Crystal record: Zr2Si2TeSe (P4mm)

The starting structure is a calculated one from the Open Quantum Materials Database.

Structure relaxed by PBEsol in our DFT code. Relaxed separately: the machine-learned potential PET-MAD-S 1.6.

Computing times, on virtual CPUs of a shared AMD EPYC server
Method | k-points | One run
PBEsol (our DFT code) | 10×10×4 | 33 s on 1 CPU
r2SCAN (our DFT code) | 10×10×4 | 29 s on 1 CPU
r2SCAN-L (VASP) | 10×10×4 | not given
HSE06 (our DFT code) | 8×8×3 | 63 s on 2 CPUs
sX-LDA (VASP) | 10×10×4 | not given
PET-MAD-S 1.6 | n/a | under 1 s on 1 CPU
One run is the wall time to compute the 6-atom cell from scratch, at fixed geometry with those k-points, plus any analysis of its bands, orbitals and charges, which differs between methods. sX-LDA (VASP) takes its exact exchange from every second k-point along each axis.

The plasma energy is the unscreened one, from the bands' slopes on the Fermi surface, which was sampled on a fine grid of its own, and not on the k-mesh. It is not the plasmon's energy, which is shifted by transitions between bands. Among metals that have been measured, Drude fits to optical data mostly come within 10% of such values for simple and noble metals. They are up to about 40% lower for transition metals and their compounds, and lower still for strongly correlated ones. The mean over directions is a root mean square, and can be far from the value in any one direction: here the values in the basal plane and along c differ by a factor of up to 3.3. The product ρλ of resistivity and mean free path follows from the Fermi surface alone, which was sampled on a fine grid of its own, and not on the k-mesh. It assumes one mean free path λ for all electrons, and gives neither ρ nor λ by itself. The smaller it is, the less resistivity a thin film's or wire's surfaces add. As a guide to real films it is rough: among metals that have been measured, fits to resistivity against thickness match it for some, and are larger for most, at times tenfold. The mean over directions is a harmonic one, and can be far from the value in any one direction: here the values in the basal plane and along c differ by a factor of up to 7.8.

{"space_group": "P4mm (No. 99)", "abc_angstrom": [3.617, 3.617, 8.978], "angles": [90, 90, 90], "sites": [["Si", "2c", 0, 0.5, 0.233], ["Se", "1b", 0.5, 0.5, 0.8829], ["Zr", "1a", 0, 0, 0.9937], ["Zr", "1b", 0.5, 0.5, 0.4683], ["Te", "1a", 0, 0, 0.6177]]}

Formation energy (eV/atom): PBEsol gives −1.025, PET-MAD-S 1.6 gives −1.042
Volume per atom (Å³): PBEsol gives 19.58, PET-MAD-S 1.6 gives 21.18
Drude plasma energy (mean over directions), in eV: PBEsol gives 1.83
Resistivity times mean free path, ρλ (mean over directions), in 10⁻¹⁶ Ω m²: PBEsol gives 77.7

It has no band gap in PBEsol. It has none in sX-LDA either. In GPAW, PBEsol gives a Drude plasma energy (mean over directions) of 1.76 eV.

At 0 K, PBEsol finds no imaginary vibration in a supercell of 192 atoms.